Relaxed structures: WRu6Al5

One point defect at a time was put into WRu6Al5: Al vacancy (site 3 of 3); W-on-Al antisite (site 3 of 3). The perfect cell has 36 atoms. Its lattice was held, and the atoms relaxed.

A neutral Al vacancy (site 3 of 3) in WRu6Al5 (Cmmm), 36-atom cell, relaxed in r2SCAN:
35
Lattice="-4.2563 0 6.0041 2.1282 -6.357 6.0041 2.1282 6.357 6.0041" pbc="T T T"
Al 0.005 -0.011 2.995
Ru 0.019 -2.132 4.47
Ru -2.127 -0.004 4.493
Ru -0.004 2.11 4.501
Al 0 -4.223 6.004
Al -2.119 -2.126 6
Al 2.119 -2.126 6.008
W 0 -0.037 6.004
Al -2.121 2.117 6.024
Al 2.121 2.117 5.985
Al 0 4.22 6.004
Ru 2.127 -4.231 7.515
Ru -0.019 -2.132 7.538
Ru -2.128 -0.017 7.529
Ru 2.127 -0.004 7.515
Ru 0.003 2.11 7.507
Ru 2.14 4.225 7.523
Al 0.002 -4.255 9.013
Al 2.137 -2.103 9.016
Al -0.005 -0.011 9.014
Al -2.128 2.113 9.006
Al 2.127 2.102 9
Al -0.009 4.254 8.996
Ru -2.125 -4.193 10.484
Ru -0.012 -2.132 10.49
Ru -2.128 -0.017 10.483
Ru 2.13 0.002 10.51
Ru 0.001 2.127 10.497
Ru -2.127 4.245 10.504
W -2.115 -6.333 12.006
W -0.013 0.024 12.01
Ru -0.001 -2.112 13.513
Ru 2.126 0.002 13.507
Ru -0.003 2.164 13.532
Al 0 0.013 15.01

A neutral W-on-Al antisite (site 3 of 3) in WRu6Al5 (Cmmm), 36-atom cell, relaxed in r2SCAN:
36
Lattice="-4.2563 0 6.0041 2.1282 -6.357 6.0041 2.1282 6.357 6.0041" pbc="T T T"
Al -0.017 0.017 3.012
Ru -0.001 -2.111 4.505
Ru -2.134 0.001 4.517
Ru 0.002 2.125 4.495
Al 0 -4.229 6.004
W 0 0.039 6.004
Al 0 4.219 6.004
W 2.112 6.343 6.011
Ru 2.127 -4.247 7.502
Ru 0.001 -2.111 7.503
Ru -2.13 0.001 7.519
Ru 2.134 0.001 7.491
Ru -0.002 2.125 7.513
Ru 2.12 4.245 7.525
Al 0.01 -4.261 9
W -2.128 -2.125 9.006
Al 2.143 -2.102 8.993
Al 0.017 0.017 8.996
Al -2.128 2.114 9.006
Al 2.118 2.096 9.012
Al -0.015 4.255 9.019
Ru -2.129 -4.246 10.494
Ru 0.008 -2.112 10.488
Ru -2.126 0.001 10.494
Ru 2.132 -0.007 10.497
Ru 0.001 2.11 10.51
Ru -2.133 4.234 10.509
Al -0.005 -4.211 11.998
Al -2.112 -2.14 12.012
W 0.016 -0.014 12.002
Al -2.123 2.146 12.018
Al -0.016 4.217 12.004
Ru 0.005 -2.123 13.507
Ru 2.124 -0.007 13.52
Ru 0.001 2.111 13.522
Al 0 -0.016 15.01
